Relaxed structures: Cu3In2AlO6

In Cu3In2AlO6, every In atom was replaced by Sc or Ga. Each began in the structure of Cu3In2AlO6, and the atoms and the lattice relaxed within its symmetry.

Cu3Sc2AlO6 (C2/m), held on the lattice of Cu3In2AlO6, relaxed in PBE (VASP):
{"group": "C2/m", "cell": {"a": 5.541, "b": 9.617, "c": 6.075, "beta": 107.93}, "sites": [["Al", "2c", 0, 0, 0.5], ["Cu", "2b", 0, 0.5, 0], ["Cu", "4g", 0, 0.1522, 0], ["O", "4i", 0.1316, 0.5, 0.3256], ["O", "8j", 0.0957, 0.1538, 0.3262], ["Sc", "4h", 0, 0.3333, 0.5]]}
